Relaxed structures: C6H10INO2

In C6H10INO2, every I atom was replaced by Cl or Br. Each began in the structure of C6H10INO2, and the atoms and the lattice relaxed within its symmetry.

C6H10INO2 (P-1), relaxed in HSE06+D3 (VASP):
{"group": "P-1", "cell": {"a": 5.948, "b": 6.669, "c": 11.722, "alpha": 102.42, "beta": 90.44, "gamma": 115.83}, "sites": [["C", "2i", 0.263, 0.6363, 0.6082], ["C", "2i", 0.2865, 0.588, 0.8641], ["C", "2i", 0.3682, 0.1809, 0.0038], ["C", "2i", 0.4211, 0.5245, 0.2624], ["C", "2i", 0.4694, 0.7929, 0.707], ["C", "2i", 0.482, 0.329, 0.2056], ["H", "2i", 0.0906, 0.5388, 0.6442], ["H", "2i", 0.1038, 0.0816, 0.1168], ["H", "2i", 0.1584, 0.6592, 0.8491], ["H", "2i", 0.186, 0.4017, 0.8459], ["H", "2i", 0.2225, 0.7351, 0.5556], ["H", "2i", 0.2536, 0.4613, 0.3076], ["H", "2i", 0.3103, 0.5125, 0.5501], ["H", "2i", 0.388, 0.602, 0.1953], ["H", "2i", 0.425, 0.3416, 0.6735], ["H", "2i", 0.4316, 0.9313, 0.7559], ["I", "2i", 0.192, 0.0234, 0.37], ["N", "2i", 0.2912, 0.1676, 0.1099], ["O", "2i", 0.2449, 0.081, 0.9071], ["O", "2i", 0.3852, 0.6739, 0.9859]]}

C6H10ClNO2 (P-1), relaxed in rVV10 (our DFT code):
{"group": "P-1", "cell": {"a": 5.872, "b": 6.112, "c": 11.423, "alpha": 100.45, "beta": 92.27, "gamma": 115.76}, "sites": [["C", "2i", 0.1025, 0.5396, 0.2779], ["C", "2i", 0.1583, 0.6665, 0.7844], ["C", "2i", 0.1974, 0.808, 0.9935], ["C", "2i", 0.3128, 0.5644, 0.8541], ["C", "2i", 0.3248, 0.8138, 0.6976], ["C", "2i", 0.3828, 0.6564, 0.5959], ["Cl", "2i", 0.1668, 0.977, 0.6317], ["H", "2i", 0.0194, 0.9278, 0.8792], ["H", "2i", 0.082, 0.6816, 0.3446], ["H", "2i", 0.2058, 0.4604, 0.3239], ["H", "2i", 0.2101, 0.5212, 0.535], ["H", "2i", 0.2139, 0.6311, 0.2111], ["H", "2i", 0.2274, 0.361, 0.832], ["H", "2i", 0.468, 0.5511, 0.6331], ["H", "2i", 0.481, 0.2256, 0.456], ["H", "2i", 0.485, 0.3544, 0.1583], ["H", "2i", 0.4997, 0.9652, 0.7505], ["N", "2i", 0.1303, 0.8365, 0.885], ["O", "2i", 0.1777, 0.9094, 0.0942], ["O", "2i", 0.3014, 0.6446, 0.9815]]}

C6H10ClNO2 (P-1), relaxed in r2SCAN+D3(BJ) (our DFT code):
{"group": "P-1", "cell": {"a": 5.882, "b": 6.174, "c": 11.437, "alpha": 100.92, "beta": 91.5, "gamma": 116.22}, "sites": [["C", "2i", 0.1025, 0.5384, 0.2754], ["C", "2i", 0.1568, 0.6669, 0.7854], ["C", "2i", 0.1948, 0.8088, 0.9925], ["C", "2i", 0.3095, 0.5688, 0.8545], ["C", "2i", 0.3234, 0.8104, 0.6985], ["C", "2i", 0.3782, 0.6523, 0.5969], ["Cl", "2i", 0.1703, 0.9709, 0.635], ["H", "2i", 0.0212, 0.9257, 0.8795], ["H", "2i", 0.0819, 0.6791, 0.3415], ["H", "2i", 0.205, 0.462, 0.3208], ["H", "2i", 0.2056, 0.5196, 0.5372], ["H", "2i", 0.2132, 0.6275, 0.2085], ["H", "2i", 0.2248, 0.3679, 0.8328], ["H", "2i", 0.4601, 0.5475, 0.6332], ["H", "2i", 0.4853, 0.2326, 0.4551], ["H", "2i", 0.4893, 0.35, 0.1585], ["H", "2i", 0.4986, 0.959, 0.7506], ["N", "2i", 0.1298, 0.8359, 0.885], ["O", "2i", 0.1743, 0.9094, 0.0919], ["O", "2i", 0.2964, 0.6488, 0.98]]}

C6H10BrNO2 (P-1), relaxed in rVV10 (our DFT code):
{"group": "P-1", "cell": {"a": 5.857, "b": 6.349, "c": 11.51, "alpha": 101.43, "beta": 90.9, "gamma": 116.83}, "sites": [["Br", "2i", 0.1579, 0.9777, 0.6291], ["C", "2i", 0.1096, 0.5413, 0.2731], ["C", "2i", 0.1536, 0.6644, 0.7871], ["C", "2i", 0.193, 0.8108, 0.9949], ["C", "2i", 0.3088, 0.571, 0.8566], ["C", "2i", 0.3244, 0.8038, 0.6999], ["C", "2i", 0.3792, 0.6493, 0.5974], ["H", "2i", 0.0172, 0.9212, 0.8807], ["H", "2i", 0.0885, 0.6789, 0.3401], ["H", "2i", 0.2038, 0.5146, 0.5384], ["H", "2i", 0.2162, 0.4695, 0.3177], ["H", "2i", 0.2208, 0.3729, 0.8363], ["H", "2i", 0.221, 0.6301, 0.2058], ["H", "2i", 0.4653, 0.5494, 0.6331], ["H", "2i", 0.484, 0.2373, 0.4557], ["H", "2i", 0.4873, 0.3501, 0.1575], ["H", "2i", 0.4986, 0.0453, 0.2492], ["N", "2i", 0.1247, 0.8313, 0.8868], ["O", "2i", 0.1727, 0.9128, 0.0948], ["O", "2i", 0.2988, 0.6554, 0.9833]]}

C6H10BrNO2 (P-1), relaxed in r2SCAN+D3(BJ) (our DFT code):
{"group": "P-1", "cell": {"a": 5.854, "b": 6.387, "c": 11.534, "alpha": 101.66, "beta": 90.29, "gamma": 117.21}, "sites": [["Br", "2i", 0.1629, 0.9742, 0.6314], ["C", "2i", 0.1082, 0.5369, 0.2701], ["C", "2i", 0.1546, 0.6679, 0.7878], ["C", "2i", 0.192, 0.8115, 0.9934], ["C", "2i", 0.3087, 0.5771, 0.8564], ["C", "2i", 0.3246, 0.8033, 0.7], ["C", "2i", 0.3753, 0.6462, 0.5984], ["H", "2i", 0.0222, 0.9229, 0.8809], ["H", "2i", 0.0878, 0.6747, 0.3357], ["H", "2i", 0.1995, 0.5152, 0.5404], ["H", "2i", 0.2136, 0.4673, 0.3148], ["H", "2i", 0.2189, 0.6219, 0.2022], ["H", "2i", 0.2229, 0.3811, 0.8353], ["H", "2i", 0.4556, 0.5448, 0.634], ["H", "2i", 0.4858, 0.244, 0.4547], ["H", "2i", 0.4877, 0.3417, 0.1576], ["H", "2i", 0.4974, 0.0483, 0.2505], ["N", "2i", 0.1284, 0.8346, 0.8866], ["O", "2i", 0.1695, 0.9106, 0.092], ["O", "2i", 0.2945, 0.6578, 0.981]]}
